Rb2CrMo3O12 (R-3m)

The starting structure is that of Cs2TiW3O12 (R-3m), with Ti replaced by Cr, W replaced by Mo, and Cs replaced by Rb.

Method
VASP relaxed the atoms and the lattice in PBE+U, with PBE PAW potentials (O, Cr_pv, Rb_sv, Mo_pv), a 520 eV cutoff, Gaussian smearing of 0.05 eV, U = 3.7 eV on Cr d, U = 4.38 eV on Mo d and 4×4×4 k-points along the computed cell's own vectors. r2SCAN was run once at that geometry, with no U, from the same starting spins. Its potential for Cr has the 3p shell in the core. The spins are collinear and spin–orbit coupling is left out, so no moment has an orbital part. An atom's moment is the part within a sphere round it, so the atoms' moments needn't add up to the cell's. In a test, such moments on V to Ni lay typically 0.2 to 0.4 μB from measured ordered moments.

Computing times, on virtual CPUs of a shared Intel Xeon server
Method | k-points | Work | Runs | Total CPU time
PBE+U (VASP) | 4×4×4 | 1 cell of 18 atoms, relaxed | 2 | 18 min
r2SCAN (VASP) | 4×4×4 | 1 cell of 18 atoms, fixed geometry | 1 | 36 min
A total includes any relaxation, mostly from another method's geometry, and further runs for band edges, spin states, other properties or references, whose cells and meshes can differ.

A machine-learned potential finds that the relaxed structure, once disturbed, distorts and gains about 22 meV per atom or more. The PBE+U formation energy is against the pure elements, each relaxed by the same method but with no U on Cr or Mo. It includes the fitted corrections of Wang et al. (2021) that the Materials Project uses: −0.687 eV for each O, −1.999 eV for each Cr and −3.202 eV for each Mo. In a test on known compounds, such values lay typically 0.05 eV per atom from measured enthalpies, and over 0.18 in one case of ten. It doesn't show whether the crystal is stable against other compounds.

Structure
The crystal is trigonal (R-3m). Its 18-atom cell in extended XYZ format, in Å:
18
Lattice="3.6558 2.1107 5.822 -3.6558 2.1107 5.822 0 -4.2214 5.822" pbc="T T T"
O 2.302 1.329 9.151
O -2.318 -1.338 12.774
O 0 -2.658 9.151
O 0 2.676 12.774
O 2.318 -1.338 12.774
O -2.302 1.329 9.151
O -2.302 -1.329 8.315
O 2.318 1.338 4.691
O 0 2.658 8.315
O 0 -2.676 4.691
O -2.318 1.338 4.691
O 2.302 -1.329 8.315
Cr 0 0 0
Rb 0 0 11.036
Rb 0 0 6.43
Mo 1.828 1.055 2.911
Mo 0 -2.111 2.911
Mo -1.828 1.055 2.911

Spin moments in μB, in the same order of atoms:
PBE+U: 0.00 −0.03 0.00 −0.03 −0.03 0.00 0.00 −0.03 0.00 −0.03 −0.03 0.00 2.01 0.00 0.00 0.03 0.03 0.03
r2SCAN: 0.01 −0.02 0.01 −0.02 −0.02 0.01 0.01 −0.02 0.01 −0.02 −0.02 0.01 1.92 0.00 0.00 0.04 0.04 0.04

Results
Property | Method and value
Net spin moment of the 18-atom cell | PBE+U gives 2.00 μB, r2SCAN gives 1.99 μB
Formation energy | PBE+U gives −2.088 eV/atom
Volume | PBE+U gives 14.97 Å³ per atom

In PBE+U the state given has parallel spins, and a gap at the computed k-points. Its spins started with sizes of 4 μB on Cr and 1 μB on Mo. The crystal was relaxed from a start with parallel spins. No other order was tried, so the true one is left open. The relaxation kept the symmetry of the atoms and their starting spins. Any distortions of under 0.02 Å were then averaged out.